Crystal record: BaAgAsO4 (Cmcm)

BaAgAsO4 was modelled from CaAgAsO4 (Cmcm) by replacing Ca by Ba.

Method
Structure relaxed by r2SCAN in our DFT code. Also run on that structure: the hybrid HSE06 (our DFT code). Relaxed separately: PBEsol (our DFT code) and the machine-learned potential PET-OMat-S.

Computing times, on virtual CPUs of a shared AMD EPYC server
Method | k-points | One run
r2SCAN (our DFT code) | 5×5×4 | 68 s on 1 CPU
PBEsol (our DFT code) | 5×5×4 | 40 s on 1 CPU
r2SCAN+D3(BJ)-ATM (our DFT code) | 5×5×4 | 33 s on 1 CPU
r2SCANh (VASP) | 3×3×2 | not given
HSE06 (our DFT code) | 3×3×2 | 63 s on 1 CPU
PET-OMat-S | n/a | under 1 s on 1 CPU
One run is the wall time to compute the 14-atom cell from scratch, at fixed geometry with those k-points, plus any analysis of its bands, orbitals and charges, which differs between methods.

Structure
data_BaAgAsO4
_symmetry_space_group_name_H-M 'Cmcm'
_symmetry_Int_Tables_number 63
_cell_length_a 6.5
_cell_length_b 9.978
_cell_length_c 7.266
_cell_angle_alpha 90
_cell_angle_beta 90
_cell_angle_gamma 90
loop_
_atom_site_label
_atom_site_fract_x
_atom_site_fract_y
_atom_site_fract_z
O1 0 0.2614 0.0595
O2 0.2089 0.4615 0.25
Ba1 0 0 0
As1 0 0.3591 0.25
Ag1 0 0.6798 0.25

Ba has 6 O at 2.64 to 2.65 Å; Ag has 4 O at 2.32 to 2.57 Å; As has 4 O at 1.69 to 1.70 Å.

Stability
At 0 K, PBEsol finds it unstable, with imaginary vibration at the zone centre (down to 29i cm⁻¹).

Properties
Band gap (eV): r2SCAN gives 2.06, HSE06 gives 3.23, PBEsol gives 1.46
Formation energy (eV/atom): r2SCAN gives −1.758, PBEsol gives −1.612
Volume per atom (Å³): r2SCAN gives 16.83, PBEsol gives 16.50, PET-OMat-S gives 17.63
Mean static permittivity: PBEsol gives 10.6
Harmonic-mean electron mass (m_e): r2SCAN gives 0.384, PBEsol gives 0.366
Harmonic-mean hole mass (m_e): r2SCAN gives 1.60, PBEsol gives 1.58
Long-wavelength refractive index: PBEsol gives 1.96

In r2SCAN the gap is indirect; the valence edge is mainly O p and Ag d.